Crystal record: RbNaO8Cl2 (R3m)

The starting structure is that of RbO4Cl (F-43m), with half of the Rb replaced by Na in one ordered arrangement.

Quantum ESPRESSO relaxed the cell in PBE+D3(BJ), with GBRV 1.5 ultrasoft PBE pseudopotentials, cutoffs of 40 Ry for the orbitals and 320 Ry for the density, and Gaussian smearing of 0.02 eV. That geometry also served for the hybrid PBE0@PBE (GPAW). A copy was also relaxed with the machine-learned potential MACE-MPA-0+D3(BJ).

Computing times, on virtual CPUs of a shared server
Method | k-points | One run
PBE+D3(BJ) (Quantum ESPRESSO) | 6×6×6 | 2 min on 4 CPUs
r2SCAN+rVV10 (VASP) | 6×6×6 | not given
PBE0@PBE (GPAW) | 3×3×3 | not given
MACE-MPA-0+D3(BJ) | n/a | under 1 s on 1 CPU
One run is the wall time to compute the 12-atom cell from scratch, at fixed geometry with those k-points, plus any analysis of its bands, orbitals and charges, which differs between methods.

A machine-learned potential finds that this structure, once disturbed, distorts and gains at least 49 meV per atom.

The crystal is trigonal (R3m). Its primitive cell in POSCAR format:
RbNaO8Cl2
1.0
-2.6851 4.6506 0
2.6851 4.6506 0
-2.6851 -1.5502 -8.6085
O Na Cl Rb
8 1 2 1
Direct
0.1944 0.6113 0.4169
0.4191 0.608 0.1889
0.4191 0.1618 0.1889
0.9729 0.608 0.1889
0.6871 0.6258 0.9388
0.9119 0.624 0.7121
0.9119 0.1763 0.7121
0.4642 0.624 0.7121
0.0194 0.9612 0.9418
0.2517 0.4966 0.2449
0.7434 0.5131 0.7697
0.505 0.99 0.4849

At 0 K, MACE-MPA-0+D3(BJ) finds it unstable, with imaginary vibration at the zone centre (down to 129i cm⁻¹).

Property | Method and value
Band gap (eV) | PBE+D3(BJ) gives 4.53, PBE0@PBE gives 7.11
Formation energy (eV/atom) | PBE+D3(BJ) gives −0.602, MACE-MPA-0+D3(BJ) gives −0.801
Volume per atom (Å³) | PBE+D3(BJ) gives 17.92, MACE-MPA-0+D3(BJ) gives 17.14
Harmonic-mean electron mass (m_e) | PBE+D3(BJ) gives 0.644

In PBE+D3(BJ) the gap is direct; the valence edge is mainly O p.